Computed properties of RbPb2F5 (I4/mmm)

This crystal was modelled from CsPb2F5 (I4/mmm) by replacing Cs by Rb.

Structure relaxed by rev-vdW-DF2 in the program Quantum ESPRESSO. Also run on that structure: the hybrid HSE06 (VASP) and the hybrid DD-r2SCANH (VASP). Relaxed separately: r2SCAN+rVV10 (VASP).

Computing times, on virtual CPUs of a shared Intel Xeon server
Method | k-points | One run
rev-vdW-DF2 (Quantum ESPRESSO) | 6×6×6 | 2.6 min on 4 CPUs
r2SCAN+rVV10 (VASP) | 6×6×6 | not given
DD-r2SCANH (VASP) | 3×3×3 | not given
HSE06 (VASP) | 3×3×3 | not given
One run is the wall time to compute the 8-atom cell from scratch, at fixed geometry with those k-points, plus any analysis of its bands, orbitals and charges, which differs between methods. One run of DD-r2SCANH (VASP) leaves out the run for its permittivity.

The DD-r2SCANH k-mesh misses a band edge, which was reached by a step of 0.97 eV along the rev-vdW-DF2 bands. Spin-orbit coupling is left out of the properties listed below, though the crystal holds Pb. DD-r2SCANH is a dielectric-dependent global hybrid on r2SCAN, whose share of exact exchange is 1/ε∞. By the cell's electronic permittivity in PBEsol, 1/ε∞ is 30.6%.

The crystal is tetragonal (I4/mmm). Its primitive cell in POSCAR format:
RbPb2F5
1.0
-4.6861 0 0
0 4.6861 0
2.343 -2.343 -6.7903
F Rb Pb
5 1 2
Direct
0.5 0.5 0
0.8661 0.3661 0.7323
0.1339 0.6339 0.2677
0.3661 0.8661 0.7323
0.6339 0.1339 0.2677
0 0 0
0.6688 0.6688 0.3376
0.3312 0.3312 0.6624

Pb has 5 F at 2.29 to 2.39 Å.

At 0 K, rev-vdW-DF2 finds no imaginary vibration at the zone centre.

Property | Method and value
Band gap (eV) | rev-vdW-DF2 gives 3.83, HSE06 gives 4.97, r2SCAN+rVV10 gives 4.23, DD-r2SCANH gives 6.46
Formation energy (eV/atom) | rev-vdW-DF2 gives −2.524, r2SCAN+rVV10 gives −2.696
Volume per atom (Å³) | rev-vdW-DF2 gives 18.64, r2SCAN+rVV10 gives 17.62
Bulk modulus (GPa) | rev-vdW-DF2 gives 29, r2SCAN+rVV10 gives 38
Harmonic-mean electron mass (m_e) | r2SCAN+rVV10 gives 0.470
Harmonic-mean hole mass (m_e) | r2SCAN+rVV10 gives 1.17

In rev-vdW-DF2 the gap is direct; the valence edge is mainly F p and Pb s; the conduction edge is mainly Pb p.